Monoclinic Ta2GeP from first principles

This crystal was derived from TaAs (I41md) by replacing As by Ge, then replacing 50% of the Ge by P in an ordered pattern.

We optimised the atoms and lattice with plane-wave r2SCAN in our DFT code, keeping the symmetry. For comparison we relaxed it with the hybrid HSE06 (our DFT code), PBEsol (our DFT code) and the hybrid HISS+SOC (our DFT code).

Computing times, on virtual CPUs of a shared AMD EPYC server
Method | k-points | One run
r2SCAN (our DFT code) | 7×8×8 | 2.6 min on 1 CPU
r2SCAN (VASP) | 7×8×8 | not given
PBEsol (our DFT code) | 7×8×8 | 92 s on 1 CPU
OFR2 (VASP) | 7×8×8 | not given
r2SCAN+SOC (our DFT code) | 7×8×8 | 3 min on 2 CPUs
HISS+SOC (our DFT code) | 7×8×8 | 7.4 min on 16 CPUs
HSE06 (our DFT code) | 7×8×8 | 96 s on 8 CPUs
One run is the wall time to compute the 8-atom cell from scratch, at fixed geometry with those k-points, plus any analysis of its bands, orbitals and charges, which differs between methods.

The formation energy's elemental references include orthorhombic P. HSE06 tends to make a metal's bands too wide and its moments too large, so a GGA is often nearer to measurement. HISS+SOC tends to make a metal's bands too wide and its moments too large, so a GGA is often nearer to measurement. HISS is a doubly range-separated hybrid on PBE, with exact exchange only at middle range. The density of states is a broadened average over interpolated bands, and can be 20% or more from the value at the Fermi level itself.

data_Ta2GeP
_symmetry_space_group_name_H-M 'Pc'
_symmetry_Int_Tables_number 7
_cell_length_a 4.817
_cell_length_b 4.812
_cell_length_c 6.237
_cell_angle_alpha 90
_cell_angle_beta 112.65
_cell_angle_gamma 90
loop_
_atom_site_label
_atom_site_fract_x
_atom_site_fract_y
_atom_site_fract_z
P1 0.5761 0.6292 0.1631
Ge1 0.0902 0.1202 0.17
Ta1 0.9923 0.3817 0.4981
Ta2 0.5069 0.1317 0.9996

Property | Method and value
Formation energy (eV/atom) | r2SCAN gives −0.508, HSE06 gives −0.569, PBEsol gives −0.537
Volume per atom (Å³) | r2SCAN gives 16.68, HSE06 gives 16.56, PBEsol gives 16.38, HISS+SOC gives 16.40
Bulk modulus (GPa) | PBEsol gives 194
Density of states within 0.4 eV of E_F (states/eV per atom) | r2SCAN gives 0.54, HSE06 gives 0.40, PBEsol gives 0.57, HISS+SOC gives 0.36
Shear modulus (GPa) | PBEsol gives 96
Debye temperature from elasticity (K) | PBEsol gives 373

It has no band gap in r2SCAN, and the states at the Fermi level are mainly Ta d. It has none in HISS+SOC or HSE06 either.

At 0 K, r2SCAN finds no imaginary vibration at the zone centre.